Relaxed structures: Zn6S4SeTe

One point defect at a time was put into Zn6S4SeTe: S vacancy (site 2 of 4); Zn vacancy (site 5 of 6); Se interstitial. The perfect cell has 36 atoms. Its lattice was held, and the atoms relaxed.

Zn6S4SeTe (Cm), relaxed in r2SCAN:
{"group": "Cm", "cell": {"a": 13.037, "b": 3.937, "c": 11.088, "beta": 115.15}, "sites": [["S", "2a", 0.001, 0.5, 0.3662], ["S", "2a", 0.1653, 0, 0.2028], ["S", "2a", 0.1655, 0, 0.7133], ["S", "2a", 0.3314, 0.5, 0.0447], ["Se", "2a", 0.0029, 0.5, 0.8852], ["Te", "2a", 0.3345, 0.5, 0.5372], ["Zn", "2a", 0.0157, 0, 0.494], ["Zn", "2a", 0.156, 0.5, 0.3131], ["Zn", "2a", 0.17, 0.5, 0.8356], ["Zn", "2a", 0.3301, 0, 0.6825], ["Zn", "2a", 0.3305, 0, 0.1652], ["Zn", "2a", 0.4972, 0.5, 0.0102]]}

Zn6S4SeTe (Cm), relaxed in PBEsol:
{"group": "Cm", "cell": {"a": 12.954, "b": 3.91, "c": 11.019, "beta": 115.18}, "sites": [["S", "2a", 0.1687, 0, 0.9552], ["S", "2a", 0.3345, 0.5, 0.7969], ["S", "2a", 0.3348, 0.5, 0.2868], ["S", "2a", 0.4992, 0, 0.6337], ["Se", "2a", 0.4969, 0, 0.1149], ["Te", "2a", 0.1654, 0, 0.463], ["Zn", "2a", 0.0029, 0, 0.9896], ["Zn", "2a", 0.1695, 0.5, 0.8348], ["Zn", "2a", 0.17, 0.5, 0.3174], ["Zn", "2a", 0.3298, 0, 0.1645], ["Zn", "2a", 0.3442, 0, 0.687], ["Zn", "2a", 0.484, 0.5, 0.5061]]}

A neutral S vacancy (site 2 of 4) in Zn6S4SeTe (Cm), 36-atom cell, relaxed in r2SCAN:
35
Lattice="6.5186 -5.905 0.0091 -6.5186 -5.905 -0.0091 4.7267 0 -10.03" pbc="T T T"
Zn -1.058 -5.905 -9.92
Se 4.177 -9.882 -8.878
Se 3.926 -5.905 -8.883
Se 4.177 -1.928 -8.878
Zn 1.246 -5.905 -8.767
Zn 1.773 -9.842 -8.337
Zn 1.773 -1.968 -8.337
S 1.197 -7.867 -7.184
S 1.197 -3.942 -7.184
S 7.666 -5.905 -7.144
Zn 5.329 -5.905 -6.894
Zn 5.437 -9.784 -6.83
Zn 5.437 -2.026 -6.83
Te -1.812 -5.905 -5.416
Te 4.687 -7.849 -5.334
Te 4.687 -3.961 -5.334
Zn 2.105 -7.825 -5.012
Zn 8.666 -5.905 -4.978
Zn 2.105 -3.985 -5.012
S 1.706 -9.832 -3.686
S 1.706 -1.978 -3.686
S 1.728 -5.905 -3.632
Zn -0.565 -5.905 -3.163
Zn -0.555 -9.918 -3.084
Zn -0.555 -1.892 -3.084
S -1.198 -7.88 -2.028
S -1.198 -3.93 -2.028
Zn 3.062 -9.473 -1.856
Zn 3.062 -2.337 -1.856
S 5.476 -5.905 -1.828
Zn 3.098 -5.905 -1.613
S 2.38 -7.828 -0.405
S 2.38 -3.982 -0.405
Zn 0.02 -7.851 -0.022
Zn 0.02 -3.959 -0.022

A neutral S vacancy (site 2 of 4) in Zn6S4SeTe (Cm), 36-atom cell, relaxed in PBEsol:
35
Lattice="6.4772 -5.8652 0.0075 -6.4772 -5.8652 -0.0075 4.6991 0 -9.9669" pbc="T T T"
Zn -1.047 -5.865 -9.889
Se 4.156 -9.827 -8.831
Se 3.892 -5.865 -8.823
Se 4.156 -1.904 -8.831
Zn 1.253 -5.865 -8.712
Zn 1.763 -9.777 -8.286
Zn 1.763 -1.953 -8.286
S 1.198 -7.806 -7.147
S 7.619 -5.865 -7.098
S 1.198 -3.924 -7.147
Zn 5.299 -5.865 -6.851
Zn 5.409 -9.719 -6.793
Zn 5.409 -2.011 -6.793
Te -1.799 -5.865 -5.382
Te 4.657 -7.798 -5.299
Te 4.657 -3.933 -5.299
Zn 2.089 -7.775 -4.976
Zn 2.089 -3.956 -4.976
Zn 8.607 -5.865 -4.944
S 1.692 -9.765 -3.666
S 1.692 -1.965 -3.666
S 1.723 -5.865 -3.609
Zn -0.555 -9.847 -3.06
Zn -0.559 -5.865 -3.141
Zn -0.555 -1.883 -3.06
S -1.191 -7.823 -2.013
S -1.191 -3.907 -2.013
Zn 3.031 -9.438 -1.824
S 5.45 -5.865 -1.804
Zn 3.031 -2.293 -1.824
Zn 3.08 -5.865 -1.605
S 2.364 -7.772 -0.398
S 2.364 -3.958 -0.398
Zn 0.024 -7.797 -0.022
Zn 0.024 -3.933 -0.022

A neutral Zn vacancy (site 5 of 6) in Zn6S4SeTe (Cm), 36-atom cell, relaxed in r2SCAN:
35
Lattice="6.5186 -5.905 0.0091 -6.5186 -5.905 -0.0091 4.7267 0 -10.03" pbc="T T T"
Se 4.122 -9.86 -8.867
Se 4.147 -5.905 -8.893
Se 4.122 -1.949 -8.867
Zn 8.19 -7.874 -8.456
Zn 8.19 -3.936 -8.456
Zn 1.731 -5.905 -8.398
S 1.223 -7.877 -7.165
S 7.731 -5.905 -7.151
S 1.223 -3.933 -7.165
Zn -1.049 -7.881 -6.905
Zn 5.454 -5.905 -6.894
Zn -1.049 -3.929 -6.905
Te -1.841 -5.905 -5.378
Te 4.689 -7.871 -5.342
Te 4.689 -3.939 -5.342
Zn 2.06 -7.826 -4.935
Zn 8.589 -5.905 -4.93
Zn 2.06 -3.984 -4.935
S 1.741 -9.832 -3.689
S 1.671 -5.905 -3.747
S 1.741 -1.978 -3.689
Zn -0.511 -9.901 -3.052
Zn -0.499 -5.905 -3.083
Zn -0.511 -1.909 -3.052
S -1.192 -7.883 -2.034
S 5.325 -5.905 -2
S -1.192 -3.927 -2.034
Zn -3.541 -7.918 -1.606
Zn -3.541 -3.892 -1.606
S 2.403 -7.893 -0.452
S -4.08 -5.905 -0.454
S 2.403 -3.917 -0.452
Zn -6.398 -5.905 -0.169
Zn 0.158 -7.9 -0.118
Zn 0.158 -3.91 -0.118

A neutral Zn vacancy (site 5 of 6) in Zn6S4SeTe (Cm), 36-atom cell, relaxed in PBEsol:
35
Lattice="6.4772 -5.8652 0.0075 -6.4772 -5.8652 -0.0075 4.6991 0 -9.9669" pbc="T T T"
Se 4.095 -9.795 -8.815
Se 4.122 -5.865 -8.842
Se 4.095 -1.935 -8.815
Zn 8.133 -7.823 -8.403
Zn 8.133 -3.907 -8.403
Zn 1.72 -5.865 -8.342
S 1.222 -7.824 -7.117
S 7.691 -5.865 -7.109
S 1.222 -3.906 -7.117
Zn -1.04 -7.827 -6.858
Zn -1.04 -3.903 -6.858
Zn 5.424 -5.865 -6.849
Te 4.659 -7.819 -5.306
Te -1.828 -5.865 -5.338
Te 4.659 -3.911 -5.306
Zn 2.045 -7.77 -4.901
Zn 8.535 -5.865 -4.901
Zn 2.045 -3.961 -4.901
S 1.73 -9.765 -3.663
S 1.684 -5.865 -3.694
S 1.73 -1.965 -3.663
Zn -0.49 -5.865 -3.067
Zn -0.508 -9.839 -3.03
Zn -0.508 -1.891 -3.03
S -1.186 -7.83 -2.023
S 5.254 -5.865 -1.984
S -1.186 -3.9 -2.023
Zn -3.519 -3.864 -1.594
Zn 2.958 -2.001 -1.586
S 2.399 -7.815 -0.467
S -4.054 -5.865 -0.453
S 2.399 -3.915 -0.467
Zn -6.358 -5.865 -0.177
Zn 0.163 -7.85 -0.121
Zn 0.163 -3.88 -0.121

A neutral Se interstitial in Zn6S4SeTe (Cm), 36-atom cell, relaxed in r2SCAN:
37
Lattice="6.5186 -5.905 0.0091 -6.5186 -5.905 -0.0091 4.7267 0 -10.03" pbc="T T T"
Se 4.29 -6.024 -8.976
Se 4.317 -1.868 -8.977
Se 4.109 -9.839 -8.916
Zn 8.416 -7.731 -8.615
Zn 1.821 -6.189 -8.58
Zn 8.214 -3.954 -8.371
S 2.153 -4.07 -7.881
S 7.74 -5.908 -7.188
S 1.19 -7.902 -7.147
Zn 5.436 -5.97 -6.863
Zn 5.408 -1.992 -6.853
Zn 4.963 -9.886 -6.721
Se 0.708 -3.322 -6.408
Te 4.621 -3.975 -5.424
Te 4.543 -7.799 -5.274
Te -1.919 -6.02 -5.319
Zn 2.01 -7.853 -4.904
Zn 8.568 -5.963 -4.941
Zn 2.135 -3.915 -4.561
S 1.686 -9.863 -3.701
S 1.654 -5.94 -3.561
S 1.683 -1.89 -3.486
Zn -0.587 -9.853 -3.224
Zn -0.609 -5.911 -3.093
Zn -0.595 -1.95 -3.081
S -1.191 -7.92 -2.048
S 5.311 -5.863 -2.025
S -1.189 -3.938 -2.021
Zn -3.498 -3.954 -1.728
Zn -3.492 -7.89 -1.61
Zn 3.001 -5.894 -1.635
S 2.463 -7.893 -0.549
S -4.063 -5.906 -0.545
S 2.42 -3.944 -0.439
Zn 0.183 -7.951 -0.185
Zn -6.341 -5.828 -0.186
Zn 0.104 -3.95 -0.092

A neutral Se interstitial in Zn6S4SeTe (Cm), 36-atom cell, relaxed in PBEsol:
37
Lattice="6.4772 -5.8652 0.0075 -6.4772 -5.8652 -0.0075 4.6991 0 -9.9669" pbc="T T T"
Se 4.07 -9.769 -8.872
Se 4.25 -5.978 -8.917
Se 4.275 -1.852 -8.914
Zn 8.344 -7.698 -8.537
Zn 1.787 -6.149 -8.515
Zn 8.155 -3.925 -8.32
S 2.213 -4.067 -7.8
S 1.183 -7.856 -7.094
S 7.696 -5.862 -7.139
Zn 5.41 -5.929 -6.825
Zn 5.375 -1.991 -6.81
Zn 4.945 -9.841 -6.698
Se 0.705 -3.248 -6.389
Te 4.579 -3.958 -5.39
Te 4.534 -7.757 -5.252
Te -1.899 -5.988 -5.281
Zn 2.007 -7.804 -4.877
Zn 8.516 -5.914 -4.914
Zn 2.105 -3.883 -4.538
S 1.683 -9.795 -3.676
S 1.653 -5.904 -3.545
S 1.679 -1.867 -3.467
Zn -0.581 -9.784 -3.209
Zn -0.596 -5.869 -3.071
Zn -0.583 -1.937 -3.063
S -1.184 -7.864 -2.038
S 5.274 -5.824 -2.021
S -1.181 -3.909 -2.011
Zn -3.473 -3.926 -1.714
Zn -3.468 -7.834 -1.594
Zn 2.982 -5.854 -1.621
S 2.447 -7.843 -0.537
S -4.043 -5.861 -0.536
S 2.396 -3.915 -0.439
Zn 0.168 -11.654 -0.181
Zn 0.182 -7.894 -0.188
Zn 0.095 -3.917 -0.089
